Relaxed structures: MgPt2Al

One point defect at a time was put into MgPt2Al: Al vacancy; Pt-on-Al antisite. The perfect cell has 32 atoms. Its lattice was held, and the atoms relaxed.

MgPt2Al (P4/mmm), relaxed in r2SCAN+SOC:
{"group": "P4/mmm", "cell": {"a": 2.9, "c": 7.102}, "sites": [["Al", "1b", 0, 0, 0.5], ["Mg", "1a", 0, 0, 0], ["Pt", "2h", 0.5, 0.5, 0.2748]]}

A neutral Al vacancy in MgPt2Al (P4/mmm), 32-atom cell, relaxed in r2SCAN:
{"group": "I4/mmm", "cell": {"a": 8.219, "c": 14.184}, "sites": [["Al", "2a", 0, 0, 0], ["Al", "4c", 0, 0.5, 0], ["Al", "8h", 0.2421, 0.2421, 0.5], ["Mg", "4d", 0, 0.5, 0.25], ["Mg", "4e", 0, 0, 0.2499], ["Mg", "8f", 0.25, 0.25, 0.25], ["Pt", "16n", 0, 0.2474, 0.3858], ["Pt", "16n", 0, 0.2496, 0.1114]]}

A neutral Al vacancy in MgPt2Al (P4/mmm), 32-atom cell, relaxed in PBEsol:
{"group": "I4/mmm", "cell": {"a": 8.19, "c": 14.185}, "sites": [["Al", "2a", 0, 0, 0], ["Al", "4c", 0, 0.5, 0], ["Al", "8h", 0.2417, 0.2417, 0.5], ["Mg", "4d", 0, 0.5, 0.25], ["Mg", "4e", 0, 0, 0.2497], ["Mg", "8f", 0.25, 0.25, 0.25], ["Pt", "16n", 0, 0.2471, 0.3859], ["Pt", "16n", 0, 0.2498, 0.1113]]}

A neutral Al vacancy in MgPt2Al (P4/mmm), 32-atom cell, relaxed in r2SCAN+SOC:
{"group": "I4/mmm", "cell": {"a": 8.203, "c": 14.205}, "sites": [["Al", "2a", 0, 0, 0], ["Al", "4c", 0, 0.5, 0], ["Al", "8h", 0.242, 0.242, 0.5], ["Mg", "4d", 0, 0.5, 0.25], ["Mg", "4e", 0, 0, 0.2498], ["Mg", "8f", 0.25, 0.25, 0.25], ["Pt", "16n", 0, 0.2471, 0.3859], ["Pt", "16n", 0, 0.2497, 0.1113]]}

A neutral Pt-on-Al antisite in MgPt2Al (P4/mmm), 32-atom cell, relaxed in r2SCAN:
{"group": "I4/mmm", "cell": {"a": 8.219, "c": 14.184}, "sites": [["Al", "2a", 0, 0, 0], ["Al", "4c", 0, 0.5, 0], ["Al", "8h", 0.24, 0.24, 0.5], ["Mg", "4d", 0, 0.5, 0.25], ["Mg", "4e", 0, 0, 0.2477], ["Mg", "8f", 0.25, 0.25, 0.25], ["Pt", "2b", 0, 0, 0.5], ["Pt", "16n", 0, 0.249, 0.1111], ["Pt", "16n", 0, 0.2553, 0.3793]]}

A neutral Pt-on-Al antisite in MgPt2Al (P4/mmm), 32-atom cell, relaxed in PBEsol:
{"group": "I4/mmm", "cell": {"a": 8.19, "c": 14.185}, "sites": [["Al", "2a", 0, 0, 0], ["Al", "4c", 0, 0.5, 0], ["Al", "8h", 0.2399, 0.2399, 0.5], ["Mg", "4d", 0, 0.5, 0.25], ["Mg", "4e", 0, 0, 0.2477], ["Mg", "8f", 0.25, 0.25, 0.25], ["Pt", "2b", 0, 0, 0.5], ["Pt", "16n", 0, 0.2491, 0.1112], ["Pt", "16n", 0, 0.2548, 0.3795]]}

A neutral Pt-on-Al antisite in MgPt2Al (P4/mmm), 32-atom cell, relaxed in r2SCAN+SOC:
{"group": "I4/mmm", "cell": {"a": 8.203, "c": 14.205}, "sites": [["Al", "2a", 0, 0, 0], ["Al", "4c", 0, 0.5, 0], ["Al", "8h", 0.2404, 0.2404, 0.5], ["Mg", "4d", 0, 0.5, 0.25], ["Mg", "4e", 0, 0, 0.2475], ["Mg", "8f", 0.25, 0.25, 0.25], ["Pt", "2b", 0, 0, 0.5], ["Pt", "16n", 0, 0.2491, 0.1111], ["Pt", "16n", 0, 0.2548, 0.3795]]}
